KTiPCl (R3m)

This crystal was modelled from KTiPBr (R3m; itself made from KCrS2 by substitution) by replacing Br by Cl.

How was it computed?
PBEsol: plane-wave DFT (VASP), gave the structure
MACE-MPA-0: machine-learned potential, relaxed for itself
LDA: plane-wave DFT (GPAW), at the PBEsol geometry

Computing times, on virtual CPUs of a shared server
Method | k-points | One run
PBEsol (VASP) | 11×11×11 | 2.4 min on 4 CPUs
MACE-MPA-0 | n/a | under 1 s on 1 CPU
One run is the wall time to compute the 4-atom cell from scratch, at fixed geometry with those k-points, plus any analysis of its bands, orbitals and charges, which differs between methods.

The density of states is a broadened average over interpolated bands, and can be 20% or more from the value at the Fermi level itself. The orbitals' densities at the program's own Fermi level add up to more than the PBEsol density of states. Two such values in three are over 10% too low, and some by half. The formation energy's elemental references include orthorhombic P. The Fermi velocity is from interpolated bands, which at times puts it 10 to 20% too low. Bulk KTiPCl was computed with parallel spins. At its relaxed geometry under PBEsol, one antiparallel start ends about 80 meV per magnetic atom higher, and no other order was tried.

Where are the atoms?
The crystal is trigonal (R3m). Its primitive cell in POSCAR format:
KTiPCl
1.0
1.8518 3.2074 0
-1.8518 3.2074 0
0 -2.1382 7.3513
P K Ti Cl
1 1 1 1
Direct
0.7285 0.7285 0.1855
0.4959 0.4959 0.4876
0.0103 0.0103 0.0309
0.2654 0.2654 0.7961

What does the calculation predict?
Property | PBEsol | MACE-MPA-0 | LDA
Formation energy (eV/atom) | −1.003 | −1.053 | n/a
Spin moment per atom (μB) | 0.25 | n/a | 0.24
Volume per atom (Å³) | 21.83 | 23.28 | n/a
Density of states at E_F (states/eV per atom) | 0.48 | n/a | 0.60
Highest phonon at Γ (cm⁻¹) | n/a | 296 | n/a
Mean Fermi velocity (10⁵ m/s) | 1.0 | n/a | 1.0

It has no band gap in PBEsol, and the states at the Fermi level are mainly Ti d.

What is known of its stability?
At 0 K, local-orbital LDA in the program CP2K finds no imaginary vibration at the zone centre, though MACE-MPA-0 finds it unstable against strain.